Relaxed structures: BaMg2AuSi

In BaMg2AuSi, one Au atom in 5 was replaced by Zn, Cd or In. All runs used one cell of 25 atoms, in which the atoms and the lattice relaxed.

BaMg2AuSi (I4mm), relaxed in PBEsol:
{"group": "I4mm", "cell": {"a": 4.54, "c": 11.572}, "sites": [["Au", "2a", 0, 0, 0.3838], ["Ba", "2a", 0, 0, 0.0002], ["Mg", "4b", 0, 0.5, 0.2406], ["Si", "2a", 0, 0, 0.6033]]}

BaMg2AuSi (I4mm), relaxed in r2SCAN+SOC:
{"group": "I4mm", "cell": {"a": 4.579, "c": 11.62}, "sites": [["Au", "2a", 0, 0, 0.3828], ["Ba", "2a", 0, 0, 0.9994], ["Mg", "4b", 0, 0.5, 0.2407], ["Si", "2a", 0, 0, 0.6048]]}

BaMg2AuSi (I4mm), relaxed in HSE06:
{"group": "I4mm", "cell": {"a": 4.573, "c": 11.763}, "sites": [["Au", "2a", 0, 0, 0.3844], ["Ba", "2a", 0, 0, 0.0006], ["Mg", "4b", 0, 0.5, 0.2391], ["Si", "2a", 0, 0, 0.6053]]}

BaMg2AuSi (I4mm), relaxed in HSE12s:
{"group": "I4mm", "cell": {"a": 4.574, "c": 11.779}, "sites": [["Au", "2a", 0, 0, 0.3844], ["Ba", "2a", 0, 0, 0.0007], ["Mg", "4b", 0, 0.5, 0.2389], ["Si", "2a", 0, 0, 0.6056]]}

Zn substituting for Au in BaMg2AuSi (I4mm), 1 in 5, relaxed in r2SCAN:
{"group": "I4", "cell": {"a": 10.25, "c": 11.692}, "sites": [["Au", "8c", 0.0998, 0.7003, 0.7175], ["Ba", "2a", 0, 0, 0.6024], ["Ba", "8c", 0.1007, 0.6986, 0.1007], ["Mg", "4b", 0, 0.5, 0.3598], ["Mg", "8c", 0.0998, 0.2004, 0.8604], ["Mg", "8c", 0.1013, 0.2025, 0.3595], ["Si", "2a", 0, 0, 0.9948], ["Si", "8c", 0.0997, 0.7006, 0.4945], ["Zn", "2a", 0, 0, 0.2101]]}

Zn substituting for Au in BaMg2AuSi (I4mm), 1 in 5, relaxed in PBEsol:
{"group": "I4", "cell": {"a": 10.167, "c": 11.566}, "sites": [["Au", "8c", 0.1, 0.7001, 0.7167], ["Ba", "2a", 0, 0, 0.602], ["Ba", "8c", 0.1005, 0.6986, 0.0997], ["Mg", "4b", 0, 0.5, 0.3592], ["Mg", "8c", 0.1, 0.2006, 0.8597], ["Mg", "8c", 0.101, 0.2021, 0.3594], ["Si", "2a", 0, 0, 0.9966], ["Si", "8c", 0.0998, 0.7007, 0.497], ["Zn", "2a", 0, 0, 0.2102]]}

Zn substituting for Au in BaMg2AuSi (I4mm), 1 in 5, relaxed in r2SCAN+SOC:
{"group": "I4", "cell": {"a": 10.251, "c": 11.64}, "sites": [["Au", "8c", 0.0999, 0.7, 0.7176], ["Ba", "2a", 0, 0, 0.6027], ["Ba", "8c", 0.1005, 0.6987, 0.1004], ["Mg", "4b", 0, 0.5, 0.3593], ["Mg", "8c", 0.0998, 0.2007, 0.8596], ["Mg", "8c", 0.1016, 0.2031, 0.3596], ["Si", "2a", 0, 0, 0.9944], ["Si", "8c", 0.0997, 0.7007, 0.4958], ["Zn", "2a", 0, 0, 0.2099]]}

Zn substituting for Au in BaMg2AuSi (I4mm), 1 in 5, relaxed in HSE06:
{"group": "I4", "cell": {"a": 10.247, "c": 11.758}, "sites": [["Au", "8c", 0.1001, 0.6999, 0.716], ["Ba", "2a", 0, 0, 0.6013], ["Ba", "8c", 0.1005, 0.6987, 0.0994], ["Mg", "4b", 0, 0.5, 0.3609], ["Mg", "8c", 0.0998, 0.2008, 0.8611], ["Mg", "8c", 0.1016, 0.203, 0.3611], ["Si", "2a", 0, 0, 0.9938], ["Si", "8c", 0.0997, 0.7005, 0.4953], ["Zn", "2a", 0, 0, 0.209]]}

Zn substituting for Au in BaMg2AuSi (I4mm), 1 in 5, relaxed in HSE12s:
{"group": "I4", "cell": {"a": 10.25, "c": 11.782}, "sites": [["Au", "8c", 0.1002, 0.6999, 0.7161], ["Ba", "2a", 0, 0, 0.6012], ["Ba", "8c", 0.1006, 0.6985, 0.0993], ["Mg", "4b", 0, 0.5, 0.3611], ["Mg", "8c", 0.0998, 0.2009, 0.8612], ["Mg", "8c", 0.1016, 0.2031, 0.3614], ["Si", "2a", 0, 0, 0.9931], ["Si", "8c", 0.0997, 0.7005, 0.4951], ["Zn", "2a", 0, 0, 0.2085]]}

Cd substituting for Au in BaMg2AuSi (I4mm), 1 in 5, relaxed in r2SCAN:
{"group": "I4", "cell": {"a": 10.272, "c": 11.786}, "sites": [["Au", "8c", 0.1004, 0.6992, 0.7172], ["Ba", "2a", 0, 0, 0.6022], ["Ba", "8c", 0.1006, 0.6977, 0.0999], ["Cd", "2a", 0, 0, 0.2137], ["Mg", "4b", 0, 0.5, 0.3596], ["Mg", "8c", 0.0996, 0.2019, 0.8587], ["Mg", "8c", 0.1034, 0.2065, 0.3631], ["Si", "2a", 0, 0, 0.9854], ["Si", "8c", 0.1, 0.7001, 0.4954]]}

Cd substituting for Au in BaMg2AuSi (I4mm), 1 in 5, relaxed in PBEsol:
{"group": "I4", "cell": {"a": 10.186, "c": 11.659}, "sites": [["Au", "8c", 0.1006, 0.6992, 0.7163], ["Ba", "2a", 0, 0, 0.6016], ["Ba", "8c", 0.1004, 0.6977, 0.0989], ["Cd", "2a", 0, 0, 0.214], ["Mg", "4b", 0, 0.5, 0.3589], ["Mg", "8c", 0.0998, 0.2019, 0.858], ["Mg", "8c", 0.1031, 0.2061, 0.363], ["Si", "2a", 0, 0, 0.9878], ["Si", "8c", 0.1001, 0.7, 0.498]]}

Cd substituting for Au in BaMg2AuSi (I4mm), 1 in 5, relaxed in r2SCAN+SOC:
{"group": "I4", "cell": {"a": 10.272, "c": 11.735}, "sites": [["Au", "8c", 0.1005, 0.6989, 0.7172], ["Ba", "2a", 0, 0, 0.6025], ["Ba", "8c", 0.1004, 0.6978, 0.0996], ["Cd", "2a", 0, 0, 0.2138], ["Mg", "4b", 0, 0.5, 0.3591], ["Mg", "8c", 0.0996, 0.2021, 0.8579], ["Mg", "8c", 0.1037, 0.2071, 0.3631], ["Si", "2a", 0, 0, 0.9851], ["Si", "8c", 0.1, 0.7002, 0.4967]]}

Cd substituting for Au in BaMg2AuSi (I4mm), 1 in 5, relaxed in HSE06:
{"group": "I4", "cell": {"a": 10.266, "c": 11.848}, "sites": [["Au", "8c", 0.1006, 0.6989, 0.7157], ["Ba", "2a", 0, 0, 0.6011], ["Ba", "8c", 0.1007, 0.6976, 0.0984], ["Cd", "2a", 0, 0, 0.2125], ["Mg", "4b", 0, 0.5, 0.3607], ["Mg", "8c", 0.0997, 0.2022, 0.8597], ["Mg", "8c", 0.1033, 0.2063, 0.3641], ["Si", "2a", 0, 0, 0.9858], ["Si", "8c", 0.0999, 0.7001, 0.4962]]}

Cd substituting for Au in BaMg2AuSi (I4mm), 1 in 5, relaxed in HSE12s:
{"group": "I4", "cell": {"a": 10.269, "c": 11.868}, "sites": [["Au", "8c", 0.1007, 0.6989, 0.7158], ["Ba", "2a", 0, 0, 0.6009], ["Ba", "8c", 0.1007, 0.6975, 0.0984], ["Cd", "2a", 0, 0, 0.2122], ["Mg", "4b", 0, 0.5, 0.3608], ["Mg", "8c", 0.0996, 0.2022, 0.8599], ["Mg", "8c", 0.1033, 0.2063, 0.3644], ["Si", "2a", 0, 0, 0.9854], ["Si", "8c", 0.1, 0.7, 0.4959]]}

In substituting for Au in BaMg2AuSi (I4mm), 1 in 5, relaxed in r2SCAN:
{"group": "I4", "cell": {"a": 10.291, "c": 11.774}, "sites": [["Au", "8c", 0.0992, 0.7004, 0.717], ["Ba", "2a", 0, 0, 0.6006], ["Ba", "8c", 0.1009, 0.6973, 0.1001], ["In", "2a", 0, 0, 0.216], ["Mg", "4b", 0, 0.5, 0.3594], ["Mg", "8c", 0.0995, 0.2019, 0.8592], ["Mg", "8c", 0.104, 0.2082, 0.3622], ["Si", "2a", 0, 0, 0.9869], ["Si", "8c", 0.1003, 0.6998, 0.4953]]}

In substituting for Au in BaMg2AuSi (I4mm), 1 in 5, relaxed in PBEsol:
{"group": "I4", "cell": {"a": 10.208, "c": 11.647}, "sites": [["Au", "8c", 0.0996, 0.7, 0.7162], ["Ba", "2a", 0, 0, 0.6005], ["Ba", "8c", 0.1006, 0.6975, 0.0991], ["In", "2a", 0, 0, 0.2158], ["Mg", "4b", 0, 0.5, 0.3588], ["Mg", "8c", 0.0999, 0.2022, 0.8581], ["Mg", "8c", 0.1038, 0.2079, 0.3625], ["Si", "2a", 0, 0, 0.988], ["Si", "8c", 0.1003, 0.6999, 0.498]]}

In substituting for Au in BaMg2AuSi (I4mm), 1 in 5, relaxed in r2SCAN+SOC:
{"group": "I4", "cell": {"a": 10.294, "c": 11.717}, "sites": [["Au", "8c", 0.0993, 0.7001, 0.7171], ["Ba", "2a", 0, 0, 0.601], ["Ba", "8c", 0.1007, 0.6975, 0.0999], ["In", "2a", 0, 0, 0.2162], ["Mg", "4b", 0, 0.5, 0.3589], ["Mg", "8c", 0.0996, 0.2021, 0.8584], ["Mg", "8c", 0.1043, 0.2086, 0.3621], ["Si", "2a", 0, 0, 0.9865], ["Si", "8c", 0.1002, 0.7, 0.4964]]}

In substituting for Au in BaMg2AuSi (I4mm), 1 in 5, relaxed in HSE06:
{"group": "I4", "cell": {"a": 10.277, "c": 11.84}, "sites": [["Au", "8c", 0.0993, 0.7003, 0.7154], ["Ba", "2a", 0, 0, 0.5993], ["Ba", "8c", 0.1009, 0.6975, 0.0988], ["In", "2a", 0, 0, 0.2151], ["Mg", "4b", 0, 0.5, 0.3605], ["Mg", "8c", 0.0995, 0.2019, 0.8605], ["Mg", "8c", 0.1038, 0.2076, 0.363], ["Si", "2a", 0, 0, 0.9881], ["Si", "8c", 0.1002, 0.6997, 0.4958]]}

In substituting for Au in BaMg2AuSi (I4mm), 1 in 5, relaxed in HSE12s:
{"group": "I4", "cell": {"a": 10.282, "c": 11.853}, "sites": [["Au", "8c", 0.0994, 0.7003, 0.7154], ["Ba", "2a", 0, 0, 0.599], ["Ba", "8c", 0.101, 0.6974, 0.0988], ["In", "2a", 0, 0, 0.2149], ["Mg", "4b", 0, 0.5, 0.3608], ["Mg", "8c", 0.0995, 0.2019, 0.8607], ["Mg", "8c", 0.1037, 0.2075, 0.3631], ["Si", "2a", 0, 0, 0.9881], ["Si", "8c", 0.1003, 0.6997, 0.4955]]}
